Trigonal Pb3SnCd2Te6 from first principles

This crystal was derived from Pb3SnHg2Te6 (P3m1; itself made from PbTe by substitution) by replacing Hg by Cd, then rearranging the Sn and Pb atoms into a pattern of space group P-3m1.

We optimised the atoms and lattice with plane-wave HSE06 in VASP, keeping the symmetry. For comparison we relaxed it with r2SCAN (VASP) and the machine-learned potential MACE-MPA-0.

Computing times, on virtual CPUs of a shared Intel Xeon server
Method | k-points | One run
HSE06 (VASP) | 3×3×1 | 26 min on 16 CPUs
r2SCAN (VASP) | 8×8×1 | 3.3 min on 12 CPUs
v2-sregTM (VASP) | 8×8×1 | 3.4 min on 8 CPUs
MACE-MPA-0 | n/a | under 1 s on 1 CPU
One run is the wall time to compute the 24-atom cell from scratch, at fixed geometry with those k-points, plus any analysis of its bands, orbitals and charges, which differs between methods. Semilocal runs correct the energies, forces and stresses of HSE06 (VASP) for a coarse k-mesh, and a single run's time leaves them out.

Spin-orbit coupling is left out of the properties listed below, though the crystal holds Pb and Te. The HSE06 k-mesh is coarse, which can put its gap about 0.1 eV off.

The crystal is trigonal (P-3m1). Its primitive cell in extended XYZ format, in Å:
24
Lattice="4.494 0 0 -2.247 3.8919 0 0 0 43.7001" pbc="T T T"
Sn 0 2.595 20.063
Sn 0 0 5.405
Pb 0 2.595 42.011
Pb 0 0 27.158
Pb 0 2.595 9.136
Pb 0 2.595 30.986
Pb 0 0 16.333
Pb 0 0 38.183
Te 0 0 0.273
Te 0 0 21.901
Te 0 2.595 3.567
Te 0 2.595 25.196
Te 2.247 1.297 7.207
Te 2.247 1.297 29.071
Te 0 0 11.09
Te 0 0 32.942
Te 0 2.595 14.379
Te 0 2.595 36.227
Te 2.247 1.297 18.261
Te 2.247 1.297 40.098
Cd 2.247 1.297 1.908
Cd 2.247 1.297 23.561
Cd 2.247 1.297 12.734
Cd 2.247 1.297 34.584

Property | Method and value
Band gap (eV) | HSE06 gives 0.34, r2SCAN gives 0.20
Formation energy (eV/atom) | HSE06 gives −0.404, r2SCAN gives −0.425, MACE-MPA-0 gives −0.373
Volume per atom (Å³) | HSE06 gives 31.85, r2SCAN gives 32.11, MACE-MPA-0 gives 32.63
Bulk modulus (GPa) | MACE-MPA-0 gives 41

In HSE06 the valence edge is mainly Te p; the conduction edge is mainly Cd s and Pb p.

At 0 K, MACE-MPA-0 finds no imaginary vibration at the zone centre.